Monoclinic Y6Zn3Si2Ge from first principles

This crystal was derived from La2ZnSi (P4/mmm) by replacing La by Y, then replacing 33.3% of the Si by Ge in an ordered pattern.

How was it computed?
The geometry is from r2SCAN (500 eV cutoff) under symmetry constraints. Values from the hybrid HSE06, PBEsol and the machine-learned potential PET-OMat-S follow a separate relaxation.

Computing times, on virtual CPUs of a shared Intel Xeon server
Method | k-points | One run
r2SCAN | 5×5×4 | 3.1 min on 1 CPU
PBEsol | 5×5×4 | 82 s on 2 CPUs
r2SCAN+D3(BJ) | 5×5×4 | 3.2 min on 1 CPU
HSE06 | 5×5×4 | 3.6 min on 6 CPUs
PET-OMat-S | n/a | under 1 s on 1 CPU
One run is the wall time to compute the 12-atom cell from scratch, at fixed geometry with those k-points, plus any analysis of its bands, orbitals and charges, which differs between methods.

HSE06 tends to make a metal's bands too wide and its moments too large, so a GGA is often nearer to measurement. The density of states is a broadened average over interpolated bands, and can be 20% or more from the value at the Fermi level itself.

Where are the atoms?
data_Y6Zn3Si2Ge
_symmetry_space_group_name_H-M 'C2/m'
_symmetry_Int_Tables_number 12
_cell_length_a 10.149
_cell_length_b 6.874
_cell_length_c 7.817
_cell_angle_alpha 90
_cell_angle_beta 104.17
_cell_angle_gamma 90
loop_
_atom_site_label
_atom_site_fract_x
_atom_site_fract_y
_atom_site_fract_z
Ge1 0 0 0.5
Si1 0.6669 0 0.1678
Zn1 0.1664 0 0.1664
Zn2 0 0.5 0.5
Y1 0.4162 0.2488 0.165
Y2 0.25 0.25 0.5

What does the calculation predict?
Property | r2SCAN | HSE06 | PBEsol | PET-OMat-S
Formation energy (eV/atom) | −0.553 | −0.550 | −0.548 | −0.515
Volume per atom (Å³) | 22.03 | 22.11 | 21.24 | 22.16
Bulk modulus (GPa) | 73 | n/a | 75 | 69
Density of states within 0.4 eV of E_F (states/eV per atom) | 0.47 | 0.39 | 0.52 | n/a
Shear modulus (GPa) | 35 | n/a | n/a | 25
Debye temperature from elasticity (K) | 304 | n/a | n/a | 255

It has no band gap in r2SCAN, and the states at the Fermi level are mainly Y d. It has none in HSE06 either.

What is known of its stability?
At 0 K, PBEsol finds no imaginary vibration at the zone centre.